Relaxed structures: Nb3Ga

In Nb3Ga, one Ga atom in 8 was replaced by Si, Zn or In. All runs used one cell of 32 atoms, in which the atoms and the lattice relaxed.

Zn substituting for Ga in Nb3Ga (Pm-3n), 1 in 8, relaxed in PBEsol (VASP):
{"group": "Im-3", "cell": {"a": 10.228}, "sites": [["Ga", "6b", 0, 0, 0.5], ["Ga", "8c", 0.25, 0.25, 0.25], ["Nb", "24g", 0, 0.1244, 0.2509], ["Nb", "24g", 0, 0.3745, 0.2499], ["Zn", "2a", 0, 0, 0]]}

In substituting for Ga in Nb3Ga (Pm-3n), 1 in 8, relaxed in PBEsol (VASP):
{"group": "Im-3", "cell": {"a": 10.27}, "sites": [["Ga", "6b", 0, 0, 0.5], ["Ga", "8c", 0.25, 0.25, 0.25], ["In", "2a", 0, 0, 0], ["Nb", "24g", 0, 0.126, 0.2565], ["Nb", "24g", 0, 0.375, 0.2485]]}
